Relaxed structures: SnSi5

A uniaxial stress strained SnSi5 along [001]. Positive strain is tensile. The atoms and the rest of the lattice relaxed, so that the only stress is the imposed one.

SnSi5 (I-4m2), -1.5% uniaxial strain along [001], relaxed in r2SCAN (VASP):
{"group": "I-4m2", "cell": {"a": 3.986, "c": 16.699}, "sites": [["Si", "2b", 0, 0, 0.5], ["Si", "4e", 0, 0, 0.1556], ["Si", "4f", 0, 0.5, 0.5784], ["Sn", "2c", 0, 0.5, 0.25]]}

SnSi5 (I-4m2), -1.5% uniaxial strain along [001], relaxed in PBEsol (Quantum ESPRESSO):
{"group": "I-4m2", "cell": {"a": 3.979, "c": 16.645}, "sites": [["Si", "2b", 0, 0, 0.5], ["Si", "4e", 0, 0, 0.1555], ["Si", "4f", 0, 0.5, 0.5782], ["Sn", "2c", 0, 0.5, 0.25]]}

SnSi5 (I-4m2), -1.5% uniaxial strain along [001], relaxed in WC (SIESTA):
{"group": "I-4m2", "cell": {"a": 3.999, "c": 16.725}, "sites": [["Si", "2b", 0, 0, 0.5], ["Si", "4e", 0, 0, 0.1554], ["Si", "4f", 0, 0.5, 0.5782], ["Sn", "2c", 0, 0.5, 0.25]]}

SnSi5 (I-4m2), +1.5% uniaxial strain along [001], relaxed in r2SCAN (VASP):
{"group": "I-4m2", "cell": {"a": 3.953, "c": 17.208}, "sites": [["Si", "2b", 0, 0, 0.5], ["Si", "4e", 0, 0, 0.1557], ["Si", "4f", 0, 0.5, 0.5785], ["Sn", "2c", 0, 0.5, 0.25]]}

SnSi5 (I-4m2), +1.5% uniaxial strain along [001], relaxed in PBEsol (Quantum ESPRESSO):
{"group": "I-4m2", "cell": {"a": 3.944, "c": 17.152}, "sites": [["Si", "2b", 0, 0, 0.5], ["Si", "4e", 0, 0, 0.1557], ["Si", "4f", 0, 0.5, 0.5784], ["Sn", "2c", 0, 0.5, 0.25]]}

SnSi5 (I-4m2), +1.5% uniaxial strain along [001], relaxed in WC (SIESTA):
{"group": "I-4m2", "cell": {"a": 3.964, "c": 17.234}, "sites": [["Si", "2b", 0, 0, 0.5], ["Si", "4e", 0, 0, 0.1556], ["Si", "4f", 0, 0.5, 0.5784], ["Sn", "2c", 0, 0.5, 0.25]]}

SnSi5 (I-4m2), +3% uniaxial strain along [001], relaxed in r2SCAN (VASP):
{"group": "I-4m2", "cell": {"a": 3.938, "c": 17.462}, "sites": [["Si", "2b", 0, 0, 0.5], ["Si", "4e", 0, 0, 0.1558], ["Si", "4f", 0, 0.5, 0.5785], ["Sn", "2c", 0, 0.5, 0.25]]}

SnSi5 (I-4m2), +3% uniaxial strain along [001], relaxed in PBEsol (Quantum ESPRESSO):
{"group": "I-4m2", "cell": {"a": 3.928, "c": 17.405}, "sites": [["Si", "2b", 0, 0, 0.5], ["Si", "4e", 0, 0, 0.1558], ["Si", "4f", 0, 0.5, 0.5785], ["Sn", "2c", 0, 0.5, 0.25]]}

SnSi5 (I-4m2), +3% uniaxial strain along [001], relaxed in WC (SIESTA):
{"group": "I-4m2", "cell": {"a": 3.947, "c": 17.489}, "sites": [["Si", "2b", 0, 0, 0.5], ["Si", "4e", 0, 0, 0.1557], ["Si", "4f", 0, 0.5, 0.5784], ["Sn", "2c", 0, 0.5, 0.25]]}

SnSi5 (I-4m2), +3% uniaxial strain along [001], other dimensions held, relaxed in r2SCAN (VASP):
{"group": "I-4m2", "cell": {"a": 3.969, "c": 17.462}, "sites": [["Si", "2b", 0, 0, 0.5], ["Si", "4e", 0, 0, 0.1558], ["Si", "4f", 0, 0.5, 0.5785], ["Sn", "2c", 0, 0.5, 0.25]]}

SnSi5 (I-4m2), +3% uniaxial strain along [001], other dimensions held, relaxed in PBEsol (Quantum ESPRESSO):
{"group": "I-4m2", "cell": {"a": 3.961, "c": 17.405}, "sites": [["Si", "2b", 0, 0, 0.5], ["Si", "4e", 0, 0, 0.1558], ["Si", "4f", 0, 0.5, 0.5785], ["Sn", "2c", 0, 0.5, 0.25]]}

SnSi5 (I-4m2), +3% uniaxial strain along [001], other dimensions held, relaxed in WC (SIESTA):
{"group": "I-4m2", "cell": {"a": 3.98, "c": 17.489}, "sites": [["Si", "2b", 0, 0, 0.5], ["Si", "4e", 0, 0, 0.1558], ["Si", "4f", 0, 0.5, 0.5785], ["Sn", "2c", 0, 0.5, 0.25]]}
